Trigonal Ru2CuNi from first principles

This crystal was built from Ru2IrNi (P3m1; itself made from Ru by substitution) by replacing Ir by Cu.

Method
PBEsol: plane-wave DFT, gave the structure
MACE-MPA-0: machine-learned potential, relaxed for itself

Computing times, on virtual CPUs of a shared Intel Xeon (Granite Rapids) server
Method | k-points | One run
PBEsol | 17×17×5 | 82 s on 1 CPU
r2SCAN | 17×17×5 | 75 s on 1 CPU
MACE-MPA-0 | n/a | under 1 s on 1 CPU
One run is the wall time to compute the 4-atom cell from scratch, at fixed geometry with those k-points, plus any analysis of its bands, orbitals and charges, which differs between methods.

The properties listed below are for a state with no moment on Ni. The plasma energy is the unscreened one, from the bands' slopes on the Fermi surface, which was sampled on a fine grid of its own, and not on the k-mesh. It is not the plasmon's energy, which is shifted by transitions between bands. Among metals that have been measured, Drude fits to optical data mostly come within 10% of such values for simple and noble metals. They are up to about 40% lower for transition metals and their compounds, and lower still for strongly correlated ones. The mean over directions is a root mean square. The resistivity is only the part that phonons cause in a perfect, ordered crystal, by the Boltzmann equation with harmonic phonons and no thermal expansion. In tests, half of 39 compounds measured 1.2 to 2 times PBEsol's, in part from their defects. A third measured more, carbides often several times as much, and a few somewhat less. The mean over directions is the inverse of the mean conductivity, and is near a polycrystal's value.

Structure
data_Ru2CuNi
_symmetry_space_group_name_H-M 'P3m1'
_symmetry_Int_Tables_number 156
_cell_length_a 2.641
_cell_length_b 2.641
_cell_length_c 8.19
_cell_angle_alpha 90
_cell_angle_beta 90
_cell_angle_gamma 120
loop_
_atom_site_label
_atom_site_fract_x
_atom_site_fract_y
_atom_site_fract_z
Ni1 0.3333 0.6667 0.3758
Ru1 0 0 0.1296
Ru2 0.3333 0.6667 0.8787
Cu1 0 0 0.616

Properties
Formation energy (eV/atom): PBEsol gives 0.127, MACE-MPA-0 gives 0.138
Volume per atom (Å³): PBEsol gives 12.37, MACE-MPA-0 gives 12.83
Resistivity from phonons at 300 K (mean over directions), in μΩ cm: PBEsol gives 15.4
Drude plasma energy (mean over directions), in eV: PBEsol gives 5.56

It has no band gap in PBEsol, and the states at the Fermi level are mainly Ru d and Ni d.

Stability
At 0 K, PBEsol finds no imaginary vibration in a supercell of 128 atoms. In PBEsol it is unstable against its elements.